Relaxed structures: La6In2NF

In La6In2NF, one In atom in 8 was replaced by Ge or Pb. All runs used one cell of 40 atoms, in which the atoms and the lattice relaxed.

La6In2NF (Fm-3m), relaxed in r2SCAN:
{"group": "Fm-3m", "cell": {"a": 10.266}, "sites": [["F", "4b", 0, 0, 0.5], ["In", "8c", 0.25, 0.25, 0.25], ["La", "24e", 0, 0, 0.2424], ["N", "4a", 0, 0, 0]]}

La6In2NF (Fm-3m), relaxed in PBEsol:
{"group": "Fm-3m", "cell": {"a": 10.109}, "sites": [["F", "4b", 0, 0, 0.5], ["In", "8c", 0.25, 0.25, 0.25], ["La", "24e", 0, 0, 0.2431], ["N", "4a", 0, 0, 0]]}

La6In2NF (Fm-3m), relaxed in HSE06:
{"group": "Fm-3m", "cell": {"a": 10.269}, "sites": [["F", "4b", 0, 0, 0.5], ["In", "8c", 0.25, 0.25, 0.25], ["La", "24e", 0, 0, 0.2412], ["N", "4a", 0, 0, 0]]}

La6In2NF (Fm-3m), relaxed in HSE03:
{"group": "Fm-3m", "cell": {"a": 10.273}, "sites": [["F", "4b", 0, 0, 0.5], ["In", "8c", 0.25, 0.25, 0.25], ["La", "24e", 0, 0, 0.2415], ["N", "4a", 0, 0, 0]]}

Ge substituting for In in La6In2NF (Fm-3m), 1 in 8, relaxed in r2SCAN:
{"group": "P-42m", "cell": {"a": 10.231, "c": 10.231}, "sites": [["F", "4n", 0.2517, 0.2517, 0.2517], ["Ge", "1a", 0, 0, 0], ["In", "1b", 0.5, 0.5, 0.5], ["In", "1c", 0, 0, 0.5], ["In", "1d", 0.5, 0.5, 0], ["In", "2e", 0, 0.5, 0], ["In", "2f", 0, 0.5, 0.5], ["La", "4n", 0.2457, 0.2457, 0.9942], ["La", "4n", 0.2489, 0.2489, 0.5086], ["La", "8o", 0.0058, 0.246, 0.7539], ["La", "8o", 0.2488, 0.4913, 0.7514], ["N", "4n", 0.2483, 0.2483, 0.7517]]}

Ge substituting for In in La6In2NF (Fm-3m), 1 in 8, relaxed in PBEsol:
{"group": "P-42m", "cell": {"a": 10.079, "c": 10.079}, "sites": [["F", "4n", 0.2515, 0.2515, 0.2515], ["Ge", "1a", 0, 0, 0], ["In", "1b", 0.5, 0.5, 0.5], ["In", "1c", 0, 0, 0.5], ["In", "1d", 0.5, 0.5, 0], ["In", "2e", 0, 0.5, 0], ["In", "2f", 0, 0.5, 0.5], ["La", "4n", 0.2463, 0.2463, 0.9947], ["La", "4n", 0.2488, 0.2488, 0.5079], ["La", "8o", 0.0053, 0.2462, 0.754], ["La", "8o", 0.2489, 0.4921, 0.751], ["N", "4n", 0.2484, 0.2484, 0.7517]]}

Ge substituting for In in La6In2NF (Fm-3m), 1 in 8, relaxed in HSE06:
{"group": "P-42m", "cell": {"a": 10.232, "c": 10.232}, "sites": [["F", "4n", 0.2517, 0.2517, 0.2517], ["Ge", "1a", 0, 0, 0], ["In", "1b", 0.5, 0.5, 0.5], ["In", "1c", 0, 0, 0.5], ["In", "1d", 0.5, 0.5, 0], ["In", "2e", 0, 0.5, 0], ["In", "2f", 0, 0.5, 0.5], ["La", "4n", 0.2461, 0.2461, 0.9931], ["La", "4n", 0.2486, 0.2486, 0.5098], ["La", "8o", 0.0069, 0.246, 0.7541], ["La", "8o", 0.2487, 0.4902, 0.7513], ["N", "4n", 0.2484, 0.2484, 0.7516]]}

Pb substituting for In in La6In2NF (Fm-3m), 1 in 8, relaxed in r2SCAN:
{"group": "P-43m", "cell": {"a": 10.263}, "sites": [["F", "4e", 0.2507, 0.2507, 0.2507], ["In", "1b", 0.5, 0.5, 0.5], ["In", "3c", 0, 0.5, 0.5], ["In", "3d", 0, 0, 0.5], ["La", "12i", 0.0071, 0.2502, 0.7498], ["La", "12i", 0.2499, 0.2499, 0.5079], ["N", "4e", 0.2497, 0.2497, 0.7503], ["Pb", "1a", 0, 0, 0]]}

Pb substituting for In in La6In2NF (Fm-3m), 1 in 8, relaxed in PBEsol:
{"group": "P-43m", "cell": {"a": 10.109}, "sites": [["F", "4e", 0.2506, 0.2506, 0.2506], ["In", "1b", 0.5, 0.5, 0.5], ["In", "3c", 0, 0.5, 0.5], ["In", "3d", 0, 0, 0.5], ["La", "12i", 0.0064, 0.2503, 0.7497], ["La", "12i", 0.25, 0.25, 0.5072], ["N", "4e", 0.2497, 0.2497, 0.7503], ["Pb", "1a", 0, 0, 0]]}

Pb substituting for In in La6In2NF (Fm-3m), 1 in 8, relaxed in HSE06:
{"group": "P-43m", "cell": {"a": 10.262}, "sites": [["F", "4e", 0.2508, 0.2508, 0.2508], ["In", "1b", 0.5, 0.5, 0.5], ["In", "3c", 0, 0.5, 0.5], ["In", "3d", 0, 0, 0.5], ["La", "12i", 0.0082, 0.25, 0.75], ["La", "12i", 0.2498, 0.2498, 0.5091], ["N", "4e", 0.2497, 0.2497, 0.7503], ["Pb", "1a", 0, 0, 0]]}

Pb substituting for In in La6In2NF (Fm-3m), 1 in 8, relaxed in HSE03:
{"group": "P-43m", "cell": {"a": 10.267}, "sites": [["F", "4e", 0.2508, 0.2508, 0.2508], ["In", "1b", 0.5, 0.5, 0.5], ["In", "3c", 0, 0.5, 0.5], ["In", "3d", 0, 0, 0.5], ["La", "12i", 0.0079, 0.2501, 0.7499], ["La", "12i", 0.2498, 0.2498, 0.5088], ["N", "4e", 0.2497, 0.2497, 0.7503], ["Pb", "1a", 0, 0, 0]]}
